Hexagonal Mg5Cd from first principles

This crystal was derived from Cd (P63/mmc) by replacing 83.3% of the Cd by Mg in an ordered pattern.

Method
Structure relaxed by PBEsol in the program VASP. Relaxed separately: the machine-learned potential PET-MAD-S 1.6.

Computing times, on virtual CPUs of a shared server
Method | k-points | One run
PBEsol (VASP) | 7×8×8 | 34 s on 1 CPU
r2SCAN (VASP) | 7×8×8 | 2.4 min on 1 CPU
PET-MAD-S 1.6 | n/a | under 1 s on 1 CPU
One run is the wall time to compute the 6-atom cell from scratch, at fixed geometry with those k-points, plus any analysis of its bands, orbitals and charges, which differs between methods.

PBEsol: This metal's shear constants change too much with the k-mesh or smearing to give. The plasma energy is the unscreened one, from the bands' slopes on the Fermi surface, which was sampled on a fine grid of its own, and not on the k-mesh. It is not the plasmon's energy, which is shifted by transitions between bands. Among metals that have been measured, Drude fits to optical data mostly come within 10% of such values for simple and noble metals. They are up to about 40% lower for transition metals and their compounds, and lower still for strongly correlated ones. The mean over directions is a root mean square. The product ρλ of resistivity and mean free path follows from the Fermi surface alone, which was sampled on a fine grid of its own, and not on the k-mesh. It assumes one mean free path λ for all electrons, and gives neither ρ nor λ by itself. The smaller it is, the less resistivity a thin film's or wire's surfaces add. As a guide to real films it is rough: among metals that have been measured, fits to resistivity against thickness match it for some, and are larger for most, at times tenfold. The mean over directions is a harmonic one.

Properties
Property | PBEsol | PET-MAD-S 1.6
Formation energy (eV/atom) | −0.049 | −0.042
Volume per atom (Å³) | 21.60 | 21.88
Drude plasma energy (mean over directions), in eV | 6.51 | n/a
Resistivity times mean free path, ρλ (mean over directions), in 10⁻¹⁶ Ω m² | 11.1 | n/a

It has no band gap in PBEsol, and the states at the Fermi level are mainly Mg s and Mg p. Local-orbital PBE+D3(BJ) in the program CP2K has no result, as it failed a test of convergence.

Stability
At 0 K, PBEsol finds no imaginary vibration at the zone centre. Its PBEsol energy of mixing from Cd and Mg in the P63/mmc structure is −48 meV/atom.

Structure
The crystal is hexagonal (P-62m). Its primitive cell in fractional coordinates:
a, b, c = 5.084, 5.426, 5.426 Å; α, β, γ = 120°, 90°, 90°
Mg 0.25 0.3333 0
Mg 0.25 0.6667 0.6667
Mg 0.75 0 0.6606
Mg 0.75 0.3273 0.3333
Mg 0.75 0.6727 0.006
Cd 0.25 0 0.3333